TaTi3C2N2 (P-6m2)

TaTi3C2N2 was built from TaNb3C2N2 (P-6m2; itself made from NbN by substitution) by replacing Nb by Ti.

Structure relaxed by r2SCAN in our DFT code. Relaxed separately: PBEsol (our DFT code).

Computing times, on virtual CPUs of a shared AMD EPYC server
Method | k-points | One run
r2SCAN (our DFT code) | 14×14×3 | 30 s on 1 CPU
PBEsol (our DFT code) | 14×14×3 | 20 s on 1 CPU
SCAN (GPAW) | 14×14×3 | not given
HSE06 (our DFT code) | 11×11×3 | 41 s on 4 CPUs
RPA@r2SCAN (VASP) | n/a | not given
One run is the wall time to compute the 8-atom cell from scratch, at fixed geometry with those k-points, plus any analysis of its bands, orbitals and charges, which differs between methods. The RPA's time for a cell covers about twenty starts of its program, on the primitive cell and several k-meshes, which count as one run.

The formation energy's elemental references include diamond-cubic C. The resistivity is only the part that phonons cause in a perfect, ordered crystal, by the Boltzmann equation with harmonic phonons and no thermal expansion. In tests, half of 74 compounds measured 1.1 to 2 times r2SCAN's value, or 1.2 to 2.1 times PBEsol's, in part from their defects. A quarter measured more, carbides often several times as much, and a few about a third less than was computed. Spin-orbit coupling is left out, and can matter with Ta: in tests with Ta, W, Re, Ir and Pt, leaving it out put the resistivity 4 to 36% low. The mean over directions is the inverse of the mean conductivity, and is near a polycrystal's value.

The crystal is hexagonal (P-6m2). Its primitive cell in fractional coordinates:
a, b, c = 3.003, 3.003, 10.359 Å; α, β, γ = 90°, 90°, 120°
C 0 0 0.8691
C 0 0 0.1309
N 0 0 0.6213
N 0 0 0.3787
Ti 0.3333 0.6667 0.7493
Ti 0.6667 0.3333 0.5
Ti 0.3333 0.6667 0.2507
Ta 0.6667 0.3333 0

At 0 K, r2SCAN finds no imaginary vibration in a supercell of 400 atoms. The RPA's numerical error is about 5 meV per atom in a crystal with a clear gap and 15 in one without, or at times three times that, so it doesn't resolve smaller differences. In RPA@r2SCAN (VASP), at the r2SCAN geometry, this crystal's formation energy from the elements is −1.132 eV/atom.

Method | Formation energy (eV/atom) | Volume per atom (Å³) | Resistivity from phonons at 300 K (mean over directions), in μΩ cm | Bulk modulus (GPa)
r2SCAN | −1.260 | 10.12 | 41.5 | n/a
PBEsol | −1.218 | 9.92 | 31.9 | 289

It has no band gap in r2SCAN, and the states at the Fermi level are mainly Ti d. It has none in HSE06 either.